Relaxed structures from a DFT study of Sb on Zn's site in ZnO (P63mc)

They can include metastable forms, forms that only their symmetry keeps from distorting, and reference structures, such as a clean host or a free molecule. Many lattices were held, and may come from another functional.

A supercell with the defect (36 O, 1 Sb and 35 Zn atoms, charge +3), relaxed in r2SCAN:
72
Lattice="9.7223 0 0 4.8612 8.4198 0 0 0 10.4402" pbc="T T T"
Zn 3.361 1.921 0.031
Zn 6.369 1.921 0.031
Zn 8.007 4.757 0.031
Zn 11.446 4.757 0.031
Zn 6.502 7.363 0.031
Zn 12.95 7.362 0.031
Zn 9.726 7.487 0.021
O 9.72 1.869 1.889
O 3.226 1.871 1.972
O 6.49 1.871 1.972
O 4.858 4.676 1.952
O 8.103 4.664 1.972
O 11.336 4.664 1.971
O 6.471 7.491 1.972
O 9.719 7.482 1.98
O 12.968 7.491 1.971
Zn 4.857 0.925 2.626
Zn 3.254 3.749 2.63
Zn 6.461 3.749 2.63
Zn 4.857 6.527 2.629
Zn 8.105 6.549 2.626
Zn 11.333 6.549 2.626
Zn 1.728 0.869 2.705
Zn 7.988 0.869 2.705
Zn 9.719 3.867 2.705
O 1.615 0.943 4.635
O 4.863 0.939 4.585
O 8.112 0.943 4.635
O 3.245 3.746 4.588
O 6.482 3.746 4.588
O 9.725 3.735 4.635
O 4.863 6.548 4.588
O 8.104 6.551 4.585
O 11.346 6.551 4.584
Zn 3.27 1.892 5.218
Zn 6.458 1.892 5.218
Zn 4.865 4.681 5.22
Zn 8.077 4.694 5.218
Zn 11.374 4.695 5.218
Zn 6.482 7.455 5.218
Zn 9.726 7.487 5.206
Zn 12.969 7.456 5.218
Zn 9.726 1.874 5.251
O 3.25 1.879 7.208
O 6.467 1.879 7.208
O 4.859 4.675 7.199
O 8.084 4.681 7.208
O 11.355 4.681 7.208
O 6.476 7.466 7.207
O 9.72 7.482 7.183
O 12.963 7.466 7.207
O 9.72 1.869 7.309
Zn 1.662 0.906 7.655
Zn 8.053 0.906 7.655
Zn 9.719 3.791 7.655
Zn 4.858 0.917 7.796
Zn 3.251 3.747 7.81
Zn 6.464 3.747 7.81
Zn 4.858 6.528 7.81
Zn 8.113 6.554 7.796
Zn 11.325 6.554 7.796
O 4.864 0.917 9.787
O 1.578 0.964 9.827
O 8.15 0.964 9.827
O 3.232 3.737 9.8
O 6.496 3.737 9.8
O 9.725 3.691 9.827
O 4.864 6.564 9.8
O 8.122 6.561 9.786
O 11.328 6.561 9.787
Sb 9.726 1.873 10.411
Zn 4.865 4.68 10.425

A supercell with the defect (96 O, 1 Sb and 95 Zn atoms, charge +3), relaxed in r2SCAN:
192
Lattice="12.9631 0 0 6.4815 11.2264 0 0 0 15.6603" pbc="T T T"
Zn 3.393 1.926 0.035
Zn 9.574 1.926 0.035
Zn 11.222 4.78 0.035
Zn 14.708 4.781 0.036
Zn 12.965 7.508 0.004
Zn 8.13 10.135 0.035
Zn 17.798 10.134 0.035
Zn 11.364 10.279 0.003
Zn 14.565 10.279 0.003
O 12.963 1.872 1.855
O 3.23 1.875 1.973
O 6.481 1.872 1.959
O 9.732 1.876 1.974
O 4.854 4.673 1.959
O 8.107 4.674 1.96
O 11.342 4.666 1.973
O 14.582 4.666 1.973
O 6.481 7.491 1.96
O 9.72 7.483 1.959
O 12.962 7.477 1.975
O 16.205 7.483 1.959
O 8.092 10.296 1.973
O 11.336 10.294 1.975
O 14.589 10.294 1.975
O 17.834 10.297 1.974
Zn 4.884 0.929 2.629
Zn 8.078 0.929 2.629
Zn 6.48 3.745 2.607
Zn 3.259 3.752 2.647
Zn 9.702 3.752 2.647
Zn 4.864 6.546 2.607
Zn 8.097 6.546 2.607
Zn 11.335 6.571 2.629
Zn 14.59 6.571 2.629
Zn 6.48 9.332 2.648
Zn 9.738 9.338 2.629
Zn 16.187 9.338 2.629
Zn 12.962 9.355 2.614
Zn 1.731 0.87 2.698
Zn 11.23 0.871 2.699
Zn 12.962 3.871 2.698
O 1.607 0.945 4.614
O 4.853 0.941 4.59
O 8.112 0.941 4.59
O 11.358 0.945 4.614
O 3.234 3.739 4.603
O 6.482 3.743 4.576
O 9.729 3.739 4.604
O 12.963 3.727 4.614
O 11.343 6.54 4.59
O 14.584 6.539 4.59
O 4.861 6.55 4.576
O 8.103 6.55 4.576
O 6.482 9.364 4.604
O 9.714 9.362 4.59
O 12.964 9.356 4.582
O 16.214 9.362 4.59
Zn 6.483 1.877 5.224
Zn 4.869 4.683 5.222
Zn 8.096 4.683 5.222
Zn 6.482 7.478 5.223
Zn 9.719 7.483 5.224
Zn 12.964 7.488 5.224
Zn 16.208 7.483 5.224
Zn 11.346 10.29 5.224
Zn 14.582 10.291 5.224
Zn 3.251 1.877 5.262
Zn 9.714 1.877 5.262
Zn 12.964 1.873 5.302
Zn 11.334 4.684 5.262
Zn 14.593 4.684 5.262
Zn 8.103 10.282 5.263
Zn 17.825 10.282 5.263
O 3.231 1.867 7.23
O 6.481 1.872 7.196
O 9.73 1.868 7.23
O 4.859 4.677 7.195
O 8.101 4.677 7.195
O 11.349 4.672 7.231
O 14.574 4.672 7.231
O 6.48 7.485 7.196
O 9.72 7.484 7.196
O 12.962 7.483 7.195
O 16.203 7.484 7.196
O 8.1 10.3 7.231
O 11.341 10.291 7.195
O 14.584 10.292 7.195
O 17.825 10.301 7.231
O 12.962 1.871 7.267
Zn 4.868 0.931 7.825
Zn 8.093 0.931 7.825
Zn 3.248 3.747 7.834
Zn 6.48 3.743 7.821
Zn 9.712 3.747 7.834
Zn 4.861 6.548 7.821
Zn 8.099 6.548 7.821
Zn 11.341 6.557 7.825
Zn 14.582 6.557 7.825
Zn 6.481 9.345 7.834
Zn 9.729 9.35 7.825
Zn 12.962 9.355 7.815
Zn 16.195 9.351 7.825
Zn 1.625 0.932 7.883
Zn 11.336 0.932 7.882
Zn 12.961 3.749 7.882
O 4.867 0.932 9.808
O 8.098 0.933 9.808
O 3.247 3.746 9.819
O 6.482 3.743 9.802
O 9.716 3.746 9.819
O 4.861 6.549 9.802
O 8.103 6.549 9.802
O 11.344 6.555 9.808
O 14.583 6.555 9.808
O 6.482 9.348 9.819
O 9.729 9.353 9.808
O 12.964 9.356 9.795
O 16.199 9.354 9.808
O 1.621 0.935 9.888
O 11.343 0.936 9.888
O 12.963 3.742 9.887
Zn 3.275 1.883 10.42
Zn 6.482 1.877 10.417
Zn 9.69 1.884 10.42
Zn 12.964 1.871 10.44
Zn 4.874 4.685 10.422
Zn 8.09 4.685 10.423
Zn 11.316 4.701 10.42
Zn 14.611 4.701 10.419
Zn 6.482 7.47 10.423
Zn 9.719 7.482 10.417
Zn 12.964 7.494 10.415
Zn 16.208 7.483 10.417
Zn 8.109 10.255 10.42
Zn 11.352 10.287 10.415
Zn 14.577 10.287 10.415
Zn 17.819 10.256 10.42
O 3.261 1.881 12.429
O 6.481 1.877 12.405
O 9.702 1.882 12.43
O 4.867 4.68 12.411
O 8.095 4.681 12.411
O 11.321 4.689 12.43
O 14.603 4.689 12.429
O 6.481 7.474 12.411
O 9.716 7.48 12.406
O 12.963 7.486 12.403
O 16.209 7.48 12.406
O 8.102 10.265 12.43
O 11.345 10.288 12.403
O 14.581 10.289 12.403
O 17.824 10.266 12.43
O 12.963 1.87 12.573
Zn 1.677 0.901 12.864
Zn 11.286 0.901 12.865
Zn 12.963 3.806 12.864
Zn 4.887 0.921 13.014
Zn 8.076 0.921 13.014
Zn 6.481 3.742 13.024
Zn 3.266 3.755 13.024
Zn 9.695 3.756 13.025
Zn 4.861 6.547 13.023
Zn 8.101 6.547 13.024
Zn 11.341 6.577 13.014
Zn 14.584 6.577 13.014
Zn 6.481 9.323 13.024
Zn 9.747 9.338 13.014
Zn 16.179 9.338 13.014
Zn 12.963 9.354 13.023
O 4.867 0.915 15.005
O 8.099 0.916 15.005
O 1.585 0.955 15.049
O 11.38 0.957 15.048
O 3.232 3.737 15.019
O 6.482 3.732 15.013
O 9.732 3.738 15.02
O 12.963 3.702 15.048
O 4.853 6.554 15.013
O 8.112 6.554 15.014
O 11.358 6.563 15.006
O 14.57 6.563 15.005
O 6.483 9.366 15.019
O 9.742 9.361 15.006
O 12.964 9.355 15.01
O 16.186 9.362 15.005
Zn 6.483 1.867 15.644
Sb 12.964 1.872 15.595
Zn 4.887 4.693 15.646
Zn 8.077 4.693 15.647
Zn 6.482 7.455 15.646
Zn 9.727 7.487 15.644
Zn 16.201 7.487 15.644

A supercell with the defect (36 O, 1 Sb and 35 Zn atoms, charge +3), relaxed in HSE06 with r2SCAN's correction to the forces for the k-mesh:
72
Lattice="9.7644 0 0 4.8822 8.4562 0 0 0 10.4873" pbc="T T T"
Zn 3.375 1.934 0.033
Zn 6.396 1.933 0.033
Zn 8.036 4.774 0.033
Zn 11.499 4.775 0.033
Zn 6.525 7.392 0.034
Zn 13.009 7.392 0.034
Zn 9.766 7.518 0.018
O 9.762 1.877 1.876
O 3.242 1.88 1.981
O 6.517 1.88 1.981
O 4.88 4.696 1.963
O 8.138 4.686 1.981
O 11.386 4.686 1.981
O 6.5 7.523 1.981
O 9.762 7.515 1.988
O 13.024 7.522 1.981
Zn 4.879 0.928 2.639
Zn 3.269 3.766 2.644
Zn 6.49 3.766 2.643
Zn 4.88 6.555 2.644
Zn 8.142 6.579 2.639
Zn 11.381 6.579 2.639
Zn 1.743 0.869 2.712
Zn 8.015 0.868 2.711
Zn 9.761 3.893 2.712
O 1.623 0.945 4.648
O 4.884 0.941 4.607
O 8.145 0.944 4.648
O 3.259 3.761 4.611
O 6.509 3.761 4.611
O 9.766 3.752 4.647
O 4.884 6.576 4.611
O 8.138 6.578 4.606
O 11.393 6.578 4.607
Zn 3.283 1.899 5.241
Zn 6.486 1.898 5.241
Zn 4.885 4.7 5.246
Zn 8.111 4.714 5.241
Zn 11.422 4.714 5.241
Zn 6.51 7.488 5.241
Zn 9.766 7.518 5.234
Zn 13.023 7.487 5.241
Zn 9.767 1.881 5.254
O 3.262 1.885 7.242
O 6.498 1.884 7.241
O 4.881 4.697 7.235
O 8.125 4.7 7.241
O 11.401 4.701 7.242
O 6.506 7.505 7.242
O 9.762 7.515 7.222
O 13.019 7.504 7.242
O 9.762 1.878 7.323
Zn 1.663 0.916 7.684
Zn 8.095 0.915 7.683
Zn 9.762 3.801 7.684
Zn 4.879 0.922 7.832
Zn 3.265 3.764 7.842
Zn 6.495 3.763 7.842
Zn 4.879 6.561 7.842
Zn 8.147 6.582 7.833
Zn 11.376 6.582 7.832
O 4.884 0.925 9.837
O 3.246 3.753 9.846
O 6.523 3.752 9.846
O 4.884 6.592 9.846
O 8.152 6.586 9.837
O 11.38 6.587 9.837
O 1.562 0.982 9.882
O 8.208 0.981 9.883
O 9.768 3.68 9.882
Sb 9.768 1.881 10.465
Zn 4.885 4.7 10.474

A supercell with the defect (36 O, 1 Sb and 35 Zn atoms, charge +3), relaxed in PBEsol with r2SCAN's correction to the forces for the k-mesh:
72
Lattice="9.708 0 0 4.854 8.4074 0 0 0 10.449" pbc="T T T"
Zn 3.357 1.92 0.036
Zn 6.362 1.92 0.034
Zn 7.996 4.75 0.034
Zn 11.43 4.751 0.036
Zn 6.493 7.353 0.034
Zn 12.933 7.353 0.034
Zn 9.712 7.477 0.021
O 9.705 1.866 1.902
O 3.221 1.868 1.975
O 6.479 1.869 1.974
O 4.85 4.668 1.953
O 8.089 4.657 1.974
O 11.319 4.657 1.975
O 6.46 7.478 1.974
O 9.704 7.471 1.979
O 12.949 7.478 1.974
Zn 4.849 0.923 2.629
Zn 3.248 3.743 2.634
Zn 6.45 3.743 2.634
Zn 4.85 6.516 2.633
Zn 8.093 6.54 2.629
Zn 11.315 6.54 2.629
Zn 1.718 0.869 2.706
Zn 7.979 0.869 2.705
Zn 9.702 3.854 2.706
O 1.612 0.942 4.636
O 4.857 0.937 4.587
O 8.102 0.942 4.635
O 3.241 3.741 4.591
O 6.473 3.741 4.591
O 9.711 3.729 4.636
O 4.857 6.539 4.59
O 8.092 6.541 4.587
O 11.329 6.542 4.587
Zn 3.264 1.888 5.223
Zn 6.452 1.888 5.223
Zn 4.858 4.674 5.225
Zn 8.068 4.687 5.223
Zn 11.357 4.687 5.223
Zn 6.474 7.448 5.223
Zn 12.95 7.447 5.223
Zn 9.712 7.476 5.213
Zn 9.712 1.872 5.26
O 3.245 1.876 7.21
O 6.457 1.875 7.21
O 4.851 4.668 7.202
O 8.072 4.673 7.21
O 11.338 4.673 7.21
O 6.466 7.455 7.21
O 9.705 7.47 7.188
O 12.944 7.454 7.21
O 9.705 1.865 7.318
Zn 1.661 0.904 7.674
Zn 8.04 0.903 7.674
Zn 9.705 3.786 7.674
Zn 4.85 0.915 7.803
Zn 3.246 3.741 7.816
Zn 6.454 3.741 7.816
Zn 4.851 6.519 7.816
Zn 8.1 6.543 7.803
Zn 11.309 6.543 7.803
O 4.857 0.917 9.792
O 1.593 0.953 9.827
O 8.122 0.953 9.827
O 3.228 3.733 9.804
O 6.486 3.733 9.804
O 9.711 3.706 9.828
O 4.858 6.554 9.804
O 8.11 6.551 9.792
O 11.312 6.552 9.792
Sb 9.713 1.871 10.416
Zn 4.858 4.674 10.436
